Relaxed structures: MnHg

One point defect at a time was put into MnHg: Mn vacancy; Hg vacancy; Mn-on-Hg antisite. The perfect cell has 32 atoms. Its lattice was held, and the atoms relaxed.

A neutral Mn-on-Hg antisite in MnHg (Pm-3m), 32-atom cell, spin-polarized, relaxed in PBE (VASP):
{"group": "F-43m", "cell": {"a": 13.236}, "sites": [["Hg", "4a", 0, 0, 0], ["Hg", "4b", 0, 0, 0.5], ["Hg", "4d", 0.25, 0.25, 0.75], ["Hg", "24f", 0, 0, 0.2485], ["Hg", "24g", 0.0036, 0.25, 0.25], ["Mn", "4c", 0.25, 0.25, 0.25], ["Mn", "16e", 0.1256, 0.1256, 0.3744], ["Mn", "16e", 0.1258, 0.1258, 0.8742], ["Mn", "16e", 0.1258, 0.1258, 0.6258], ["Mn", "16e", 0.1312, 0.1312, 0.1312]]}
